Relaxed structures: ZrS2

Biaxial strain was applied to a sheet of ZrS2 in its plane. Positive strain is tensile. Only the atoms relaxed in the strained cells.

A sheet of ZrS2, -1% biaxial strain in its plane, relaxed in PBEsol (VASP):
3
Lattice="3.5965 0 0 -1.7982 3.1146 0 0 0 15.9191" pbc="T T F"
S 1.798 1.038 6.493
Zr 0 0 7.96
S 0 2.076 9.426

A sheet of ZrS2, +1% biaxial strain in its plane, relaxed in PBEsol (VASP):
3
Lattice="3.6691 0 0 -1.8346 3.1776 0 0 0 15.9191" pbc="T T F"
S 1.835 1.059 6.527
Zr 0 0 7.96
S 0 2.118 9.392

A sheet of ZrS2, +2% biaxial strain in its plane, relaxed in PBEsol (VASP):
3
Lattice="3.7055 0 0 -1.8527 3.209 0 0 0 15.9191" pbc="T T F"
S 1.853 1.07 6.545
Zr 0 0 7.96
S 0 2.139 9.374
